Relaxed structures: Mg3Bi

Films of Mg3Bi with (111) faces were cut to different thicknesses. Each has the bulk's composition, and bare surfaces. The in-plane lattice was held at the bulk's, and all atoms relaxed.

The (111) surface of Mg3Bi (Pm-3m), 7.9 Å film, relaxed in PBEsol (VASP):
12
Lattice="6.4525 0 0 -3.2262 5.588 0 0 0 18.2684" pbc="T T F"
Mg 0 1.841 6.466
Mg -1.632 4.668 6.466
Mg 1.632 4.668 6.466
Bi 3.226 1.863 6.59
Mg 1.613 0.931 9.134
Mg 4.839 0.931 9.134
Bi 0 3.725 9.134
Mg 3.226 3.725 9.134
Bi 0 0 11.679
Mg 3.226 0.022 11.802
Mg 1.632 2.783 11.802
Mg 4.82 2.783 11.802

The (111) surface of Mg3Bi (Pm-3m), 10.5 Å film, relaxed in PBEsol (VASP):
16
Lattice="6.4525 0 0 -3.2262 5.588 0 0 0 20.9027" pbc="T T F"
Mg 0 1.862 6.521
Mg -1.614 4.657 6.521
Mg 1.614 4.657 6.521
Bi 3.226 1.863 6.588
Mg 1.622 0.937 9.148
Mg 4.83 0.937 9.148
Mg 3.226 3.715 9.148
Bi 0 3.725 9.204
Bi 0 0 11.698
Mg 3.226 0.01 11.755
Mg 1.622 2.789 11.755
Mg 4.83 2.789 11.755
Bi 3.226 1.863 14.315
Mg 0 1.863 14.382
Mg -1.613 4.656 14.382
Mg 1.613 4.656 14.382

The (111) surface of Mg3Bi (Pm-3m), 13.2 Å film, relaxed in PBEsol (VASP):
20
Lattice="6.4525 0 0 -3.2262 5.588 0 0 0 23.5369" pbc="T T F"
Mg 0 1.871 6.537
Mg -1.606 4.653 6.537
Mg 1.606 4.653 6.537
Bi 3.226 1.863 6.552
Mg 1.626 0.939 9.155
Mg 4.827 0.939 9.155
Mg 3.226 3.711 9.155
Bi 0 3.725 9.26
Bi 0 0 11.768
Mg 3.226 0 11.768
Mg -1.613 2.794 11.768
Mg 1.613 2.794 11.768
Bi 3.226 1.863 14.277
Mg 0 1.877 14.381
Mg -1.6 4.649 14.381
Mg 1.6 4.649 14.381
Mg 1.62 0.935 17
Mg 4.832 0.935 17
Bi 0 3.725 16.985
Mg 3.226 3.717 17

The (111) surface of Mg3Bi (Pm-3m), 15.8 Å film, relaxed in PBEsol (VASP):
24
Lattice="6.4525 0 0 -3.2262 5.588 0 0 0 26.1711" pbc="T T F"
Mg 0 1.854 6.484
Bi 3.226 1.863 6.532
Mg -1.621 4.661 6.484
Mg 1.621 4.661 6.484
Mg 1.621 0.936 9.142
Mg 4.832 0.936 9.142
Mg 3.226 3.716 9.142
Bi 0 3.725 9.226
Bi 0 0 11.835
Mg -1.613 2.794 11.772
Mg 1.613 2.794 11.772
Mg 0 5.587 11.772
Bi 3.226 1.863 14.337
Mg 0 1.863 14.399
Mg -1.613 4.656 14.399
Mg 1.613 4.656 14.399
Bi 0 3.725 16.945
Mg 1.605 0.927 17.03
Mg 4.847 0.927 17.03
Mg 3.226 3.734 17.03
Bi 0 0 19.639
Mg 3.226 0.009 19.687
Mg 1.621 2.79 19.687
Mg 4.832 2.79 19.687
